Relaxed structures: Ta6Al7

The outermost plane of Al on both faces of a (10-11) film of Ta6Al7 was replaced by Si, Ga or Ge. The film has 39 atoms in its cell. They relaxed, at the in-plane lattice that an earlier step gave it.

A (10-11) film of Ta6Al7, about 13 Å thick, relaxed in PBEsol:
39
Lattice="9.63 0 0 -1.351 4.9189 0 0 0 25.6833" pbc="T T F"
Al 6.366 1.748 6.476
Ta 4.462 3.871 6.852
Ta 7.165 4.613 7.244
Al 1.275 1.627 7.834
Al 0.576 4.172 7.834
Ta 4.028 1.106 7.987
Al 8.377 2.301 8.168
Al 6.547 0.485 8.936
Al 5.876 2.927 8.936
Ta 3.038 3.479 9.215
Ta 7.826 4.794 10.001
Al 0.443 2.767 10.163
Ta 2.252 0.618 10.43
Ta 4.666 1.282 10.885
Al 5.095 4.044 11.074
Ta 7.356 2.02 11.386
Ta 2.572 3.351 12.087
Al 0.484 1.473 12.386
Al -0.183 3.9 12.386
Al 6.928 4.548 12.842
Al 5.76 0.277 13.297
Al 5.093 2.704 13.297
Ta 3.005 0.825 13.597
Ta 7.851 2.156 14.298
Al 0.482 0.132 14.609
Ta 0.911 2.895 14.798
Ta 3.325 3.558 15.253
Al 5.134 1.41 15.521
Ta 6.03 4.301 15.683
Ta 2.539 0.697 16.468
Al -0.299 1.25 16.747
Al -0.97 3.691 16.747
Al 6.83 1.876 17.516
Ta 1.549 3.07 17.696
Al 5.001 0.005 17.849
Al 4.302 2.55 17.849
Ta 6.691 4.483 18.439
Ta 1.115 0.306 18.832
Al 8.841 2.428 19.207

A (10-11) film of Ta6Al7, about 13 Å thick, relaxed in r2SCAN:
39
Lattice="9.63 0 0 -1.351 4.9189 0 0 0 25.6833" pbc="T T F"
Al 6.373 1.75 6.453
Ta 4.466 3.872 6.799
Ta 7.172 4.615 7.211
Al 1.254 1.618 7.835
Al 0.554 4.168 7.835
Ta 4.02 1.104 7.943
Al 8.365 2.297 8.168
Al 6.535 0.48 8.905
Al 5.864 2.926 8.905
Ta 3.028 3.477 9.192
Ta 7.821 4.793 9.991
Al 0.435 2.764 10.162
Ta 2.245 0.617 10.428
Ta 4.669 1.282 10.869
Al 5.102 4.046 11.059
Ta 7.356 2.02 11.37
Ta 2.575 3.352 12.082
Al 0.478 1.471 12.394
Al -0.189 3.898 12.394
Al 6.928 4.548 12.842
Al 5.766 0.279 13.29
Al 5.099 2.706 13.29
Ta 3.002 0.825 13.601
Ta 7.851 2.156 14.313
Al 0.475 0.13 14.624
Ta 0.908 2.894 14.814
Ta 3.332 3.56 15.255
Al 5.142 1.412 15.521
Ta 6.035 4.303 15.692
Ta 2.549 0.7 16.492
Al -0.287 1.251 16.778
Al -0.958 3.697 16.778
Al 6.842 1.879 17.516
Ta 1.557 3.073 17.74
Al 5.023 0.009 17.848
Al 4.323 2.558 17.848
Ta 6.684 4.481 18.472
Ta 1.111 0.305 18.884
Al 8.834 2.426 19.23

A (10-11) film of Ta6Al7, about 13 Å thick, with Si for the outermost Al, relaxed in PBEsol:
39
Lattice="9.63 0 0 -1.351 4.9189 0 0 0 25.7308" pbc="T T F"
Si 6.299 1.73 6.678
Ta 4.537 3.891 6.882
Ta 7.19 4.62 7.3
Al 1.278 1.627 7.848
Al 0.579 4.173 7.848
Ta 4.059 1.115 7.986
Al 8.377 2.301 8.197
Al 6.561 0.49 8.991
Al 5.89 2.93 8.991
Ta 3.057 3.485 9.213
Ta 7.822 4.793 10.025
Al 0.462 2.772 10.184
Ta 2.248 0.617 10.445
Ta 4.657 1.279 10.908
Al 5.084 4.041 11.112
Ta 7.35 2.019 11.407
Ta 2.566 3.35 12.104
Al 0.487 1.474 12.406
Al -0.179 3.9 12.406
Al 6.928 4.548 12.865
Al 5.756 0.276 13.325
Al 5.09 2.703 13.325
Ta 3.011 0.827 13.626
Ta 7.857 2.158 14.324
Al 0.493 0.136 14.619
Ta 0.92 2.898 14.823
Ta 3.329 3.559 15.285
Al 5.115 1.405 15.546
Ta 6.033 4.302 15.706
Ta 2.52 0.692 16.518
Al -0.313 1.247 16.74
Al -0.984 3.687 16.74
Al 6.829 1.876 17.534
Ta 1.518 3.062 17.745
Al 4.998 0.004 17.883
Al 4.299 2.55 17.883
Ta 6.666 4.476 18.431
Ta 1.04 0.286 18.849
Si 8.908 2.447 19.053

A (10-11) film of Ta6Al7, about 13 Å thick, with Si for the outermost Al, relaxed in r2SCAN:
39
Lattice="9.63 0 0 -1.351 4.9189 0 0 0 25.7308" pbc="T T F"
Si 6.302 1.731 6.645
Ta 4.537 3.891 6.836
Ta 7.197 4.622 7.269
Al 1.256 1.619 7.847
Al 0.556 4.169 7.847
Ta 4.052 1.113 7.944
Al 8.366 2.298 8.187
Al 6.551 0.485 8.96
Al 5.88 2.929 8.96
Ta 3.048 3.482 9.19
Ta 7.817 4.792 10.017
Al 0.45 2.769 10.183
Ta 2.24 0.615 10.444
Ta 4.661 1.28 10.891
Al 5.092 4.043 11.097
Ta 7.351 2.019 11.393
Ta 2.568 3.35 12.099
Al 0.482 1.473 12.413
Al -0.185 3.899 12.413
Al 6.928 4.548 12.865
Al 5.762 0.278 13.317
Al 5.095 2.704 13.317
Ta 3.009 0.826 13.632
Ta 7.856 2.158 14.337
Al 0.485 0.133 14.634
Ta 0.916 2.897 14.84
Ta 3.337 3.561 15.287
Al 5.127 1.408 15.548
Ta 6.039 4.304 15.714
Ta 2.529 0.695 16.541
Al -0.303 1.248 16.771
Al -0.975 3.691 16.771
Al 6.841 1.879 17.544
Ta 1.525 3.064 17.787
Al 5.021 0.008 17.883
Al 4.321 2.558 17.883
Ta 6.659 4.474 18.462
Ta 1.04 0.286 18.895
Si 8.905 2.446 19.086

A (10-11) film of Ta6Al7, about 13 Å thick, with Ga for the outermost Al, relaxed in PBEsol:
39
Lattice="9.63 0 0 -1.351 4.9189 0 0 0 25.7308" pbc="T T F"
Ga 6.337 1.741 6.507
Ta 4.482 3.876 6.881
Ta 7.188 4.619 7.288
Al 1.278 1.627 7.85
Al 0.578 4.173 7.85
Ta 4.033 1.108 8.019
Al 8.382 2.302 8.155
Al 6.56 0.488 8.974
Al 5.889 2.931 8.974
Ta 3.046 3.482 9.227
Ta 7.829 4.795 10.025
Al 0.441 2.766 10.18
Ta 2.253 0.619 10.447
Ta 4.667 1.282 10.91
Al 5.091 4.043 11.104
Ta 7.356 2.02 11.414
Ta 2.57 3.351 12.106
Al 0.486 1.473 12.406
Al -0.18 3.901 12.406
Al 6.928 4.548 12.865
Al 5.757 0.276 13.325
Al 5.091 2.703 13.325
Ta 3.007 0.826 13.625
Ta 7.851 2.156 14.317
Al 0.486 0.133 14.627
Ta 0.91 2.895 14.821
Ta 3.324 3.558 15.284
Al 5.136 1.411 15.55
Ta 6.027 4.3 15.706
Ta 2.531 0.695 16.504
Al -0.312 1.246 16.757
Al -0.983 3.688 16.757
Al 6.825 1.875 17.576
Ta 1.544 3.069 17.712
Al 4.999 0.004 17.88
Al 4.299 2.55 17.88
Ta 6.668 4.476 18.443
Ta 1.095 0.301 18.85
Ga 8.87 2.436 19.224

A (10-11) film of Ta6Al7, about 13 Å thick, with Ga for the outermost Al, relaxed in r2SCAN:
39
Lattice="9.63 0 0 -1.351 4.9189 0 0 0 25.7308" pbc="T T F"
Ga 6.346 1.743 6.477
Ta 4.485 3.877 6.829
Ta 7.196 4.621 7.258
Al 1.256 1.619 7.85
Al 0.556 4.169 7.85
Ta 4.026 1.106 7.977
Al 8.371 2.299 8.154
Al 6.549 0.483 8.944
Al 5.877 2.93 8.944
Ta 3.036 3.479 9.203
Ta 7.822 4.793 10.016
Al 0.433 2.764 10.18
Ta 2.245 0.617 10.446
Ta 4.67 1.283 10.893
Al 5.098 4.045 11.089
Ta 7.355 2.02 11.4
Ta 2.572 3.351 12.102
Al 0.48 1.472 12.414
Al -0.186 3.899 12.414
Al 6.928 4.548 12.865
Al 5.763 0.278 13.317
Al 5.097 2.705 13.317
Ta 3.005 0.825 13.629
Ta 7.851 2.156 14.331
Al 0.479 0.132 14.642
Ta 0.907 2.894 14.837
Ta 3.332 3.56 15.285
Al 5.144 1.413 15.551
Ta 6.034 4.302 15.714
Ta 2.541 0.698 16.527
Al -0.3 1.247 16.787
Al -0.972 3.694 16.787
Al 6.836 1.878 17.577
Ta 1.551 3.071 17.754
Al 5.021 0.008 17.881
Al 4.321 2.558 17.881
Ta 6.66 4.474 18.473
Ta 1.092 0.3 18.902
Ga 8.861 2.434 19.254

A (10-11) film of Ta6Al7, about 13 Å thick, with Ge for the outermost Al, relaxed in PBEsol:
39
Lattice="9.63 0 0 -1.351 4.9189 0 0 0 25.7308" pbc="T T F"
Ge 6.308 1.732 6.549
Ta 4.499 3.881 6.886
Ta 7.218 4.627 7.313
Al 1.271 1.624 7.849
Al 0.571 4.172 7.849
Ta 4.043 1.111 7.996
Al 8.381 2.302 8.202
Al 6.562 0.489 8.983
Al 5.891 2.931 8.983
Ta 3.057 3.485 9.211
Ta 7.824 4.794 10.03
Al 0.461 2.772 10.189
Ta 2.249 0.618 10.447
Ta 4.66 1.28 10.903
Al 5.086 4.042 11.108
Ta 7.355 2.02 11.409
Ta 2.567 3.35 12.103
Al 0.488 1.475 12.41
Al -0.178 3.901 12.41
Al 6.928 4.548 12.865
Al 5.755 0.276 13.32
Al 5.089 2.702 13.32
Ta 3.01 0.827 13.628
Ta 7.852 2.157 14.322
Al 0.491 0.135 14.623
Ta 0.917 2.897 14.828
Ta 3.328 3.559 15.284
Al 5.116 1.405 15.542
Ta 6.032 4.302 15.701
Ta 2.52 0.692 16.52
Al -0.314 1.245 16.748
Al -0.985 3.688 16.748
Al 6.826 1.875 17.529
Ta 1.534 3.066 17.735
Al 5.006 0.005 17.882
Al 4.306 2.553 17.882
Ta 6.638 4.468 18.418
Ta 1.078 0.296 18.844
Ge 8.899 2.444 19.182

A (10-11) film of Ta6Al7, about 13 Å thick, with Ge for the outermost Al, relaxed in r2SCAN:
39
Lattice="9.63 0 0 -1.351 4.9189 0 0 0 25.7308" pbc="T T F"
Ge 6.31 1.733 6.512
Ta 4.5 3.881 6.841
Ta 7.225 4.629 7.281
Al 1.252 1.616 7.85
Al 0.551 4.169 7.85
Ta 4.038 1.109 7.953
Al 8.371 2.299 8.19
Al 6.554 0.485 8.953
Al 5.882 2.931 8.953
Ta 3.049 3.482 9.188
Ta 7.819 4.793 10.02
Al 0.449 2.768 10.188
Ta 2.241 0.615 10.446
Ta 4.663 1.281 10.885
Al 5.094 4.044 11.093
Ta 7.355 2.02 11.396
Ta 2.569 3.351 12.099
Al 0.482 1.473 12.418
Al -0.184 3.899 12.418
Al 6.928 4.548 12.865
Al 5.761 0.278 13.313
Al 5.094 2.704 13.313
Ta 3.008 0.826 13.632
Ta 7.852 2.157 14.335
Al 0.483 0.133 14.638
Ta 0.914 2.896 14.846
Ta 3.336 3.561 15.284
Al 5.128 1.408 15.543
Ta 6.037 4.303 15.711
Ta 2.528 0.694 16.543
Al -0.305 1.246 16.778
Al -0.977 3.692 16.778
Al 6.836 1.878 17.541
Ta 1.539 3.068 17.778
Al 5.026 0.008 17.88
Al 4.325 2.56 17.88
Ta 6.631 4.466 18.45
Ta 1.077 0.296 18.89
Ge 8.897 2.444 19.219
